Tetragonal TaNb2WGa2 from first principles

TaNb2WGa2 was derived from Nb2Sn (I4/mmm) by replacing Sn by Ga, then replacing 50% of the Nb by Ta in an ordered pattern, then making a 1 + 1 superlattice of Ta and W (001) planes.

VASP relaxed the cell in r2SCAN, with PBE PAW potentials (Ga_d, Nb_sv, Ta_pv, W_sv), a 450 eV cutoff, Gaussian smearing of 0.1 eV. That geometry also served for the hybrid HSE06 (VASP) and PBEsol+SOC (VASP). A copy was also relaxed with PBEsol (GPAW).

Computing times, on virtual CPUs of a shared AMD EPYC server
Method | k-points | One run
r2SCAN (VASP) | 11×11×4 | not given
PBEsol (GPAW) | 11×11×4 | 2.1 min on 4 CPUs
PBEsol+SOC (VASP) | 11×11×4 | not given
r2SCAN+rVV10 (VASP) | 11×11×4 | not given
OFR2 (VASP) | 11×11×4 | not given
HSE06 (VASP) | 10×10×4 | not given
RPA@r2SCAN (VASP) | n/a | not given
PBEsol+DMFT (w2dynamics) | 12×12×6 | not given
One run is the wall time to compute the 6-atom cell from scratch, at fixed geometry with those k-points, plus any analysis of its bands, orbitals and charges, which differs between methods. HSE06 (VASP) takes its exact exchange from every second k-point along each axis. The RPA's time for a cell covers about twenty starts of its program, on the primitive cell and several k-meshes, which count as one run. DMFT's k-points and times are for primitive cells, which can have fewer atoms, and one run covers its bands and all the iterations of its loop.

Optical values are for the mean permittivity over polarisations, from direct transitions, broadened by 0.1 eV or more, and lack excitons, local fields and phonons. They have a k-mesh of their own (20×20×8), which can leave them a few per cent off. Free electrons have Gaussian fillings of 0.2 eV here, and an assumed damping of 0.1 eV. In tests on known metals, the reflectance of orange or red light was typically 5 points off, but up to 30 in coloured ones such as copper and gold. In tests on known crystals, the index and extinction at 193 nm were typically 0.1 off, and at times 0.6. HSE06 tends to make a metal's bands too wide and its moments too large, so a GGA is often nearer to measurement. The density of states is a broadened average over interpolated bands, and can be 20% or more from the value at the Fermi level itself.

The crystal is tetragonal (P4mm). Its primitive cell in fractional coordinates:
a, b, c = 3.392, 3.392, 8.701 Å; α, β, γ = 90°, 90°, 90°
W 0.5 0.5 0.1658
Ta 0 0 0.6684
Nb 0 0 0.3255
Nb 0.5 0.5 0.8376
Ga 0.5 0.5 0.4992
Ga 0 0 0.0035

Formation energy (eV/atom): r2SCAN gives −0.140, PBEsol gives −0.125
Volume per atom (Å³): r2SCAN gives 16.69, PBEsol gives 16.42
Reflectance at 589 nm (%): r2SCAN gives 53.2, PBEsol gives 51.3
Refractive index at 589 nm: r2SCAN gives 3.81, PBEsol gives 3.80
Extinction coefficient at 193 nm: r2SCAN gives 2.74, PBEsol gives 2.79
Density of states within 0.4 eV of E_F (states/eV per atom): r2SCAN gives 0.62, HSE06 gives 0.45, PBEsol gives 0.68, PBEsol+SOC gives 0.69

It has no band gap in r2SCAN, and the states at the Fermi level are mainly Nb d and Ta d. It has none in HSE06 either. Dynamical mean-field theory (PBEsol+DMFT in w2dynamics; U = 3 eV and J = 0.48 eV on Nb d) describes the paramagnet at 600 K. Such results depend on U and J. The paramagnet is a Fermi liquid. It has a mass enhancement of 1.1 and no large unscreened d moment.

At 0 K, the machine-learned potential PET-OMat-S finds no imaginary vibration in a supercell of 24 atoms. The RPA's numerical error is about 5 meV per atom in a crystal with a clear gap and 15 in one without, or at times three times that, so it doesn't resolve smaller differences. In RPA@r2SCAN (VASP), at the r2SCAN geometry, this crystal's formation energy from the elements is −0.149 eV/atom.